Relaxed structures: Mn3Ir

The outermost plane of Mn on both faces of a (0001) film of Mn3Ir was replaced by Mg or Al. The film has 16 atoms in its cell. They relaxed, at the in-plane lattice that an earlier step gave it.

A (0001) film of Mn3Ir, about 8 Å thick, relaxed in LDA:
16
Lattice="5.0697 0 0 -2.5349 4.3905 0 0 0 18.942" pbc="T T F"
Ir 0 2.927 6.506
Mn 1.207 0.697 6.593
Mn 3.863 0.697 6.593
Mn 2.535 2.997 6.593
Mn 0 1.362 8.419
Mn -1.356 3.71 8.419
Mn 1.355 3.71 8.419
Ir 2.535 1.464 8.514
Ir 0 2.927 10.428
Mn 1.179 0.681 10.523
Mn 3.89 0.681 10.523
Mn 2.535 3.029 10.523
Mn 0 1.393 12.349
Mn -1.328 3.694 12.349
Mn 1.328 3.694 12.349
Ir 2.535 1.464 12.436

A (0001) film of Mn3Ir, about 8 Å thick, with Mg for the outermost Mn, relaxed in LDA:
16
Lattice="5.0697 0 0 -2.5349 4.3905 0 0 0 18.9305" pbc="T T F"
Mg 1.265 0.73 6.025
Mg 3.805 0.73 6.025
Mg 2.535 2.93 6.025
Ir 0 2.927 6.69
Ir 2.535 1.464 8.396
Mn 0 1.305 8.558
Mn -1.405 3.738 8.558
Mn 1.405 3.738 8.558
Mn 1.13 0.652 10.373
Mn 3.94 0.652 10.373
Mn 2.535 3.086 10.373
Ir 0 2.927 10.534
Ir 2.535 1.464 12.241
Mg 0 1.46 12.905
Mg -1.27 3.66 12.905
Mg 1.27 3.66 12.905

A (0001) film of Mn3Ir, about 8 Å thick, with Al for the outermost Mn, relaxed in LDA:
16
Lattice="5.0697 0 0 -2.5349 4.3905 0 0 0 18.9305" pbc="T T F"
Al 1.27 0.733 6.27
Al 3.8 0.733 6.27
Al 2.535 2.925 6.27
Ir 0 2.927 6.468
Mn 0 1.337 8.536
Ir 2.535 1.464 8.478
Mn -1.377 3.722 8.536
Mn 1.377 3.722 8.536
Mn 1.158 0.668 10.394
Mn 3.912 0.668 10.394
Mn 2.535 3.054 10.394
Ir 0 2.927 10.452
Ir 2.535 1.464 12.463
Al 0 1.466 12.661
Al -1.265 3.658 12.661
Al 1.265 3.658 12.661
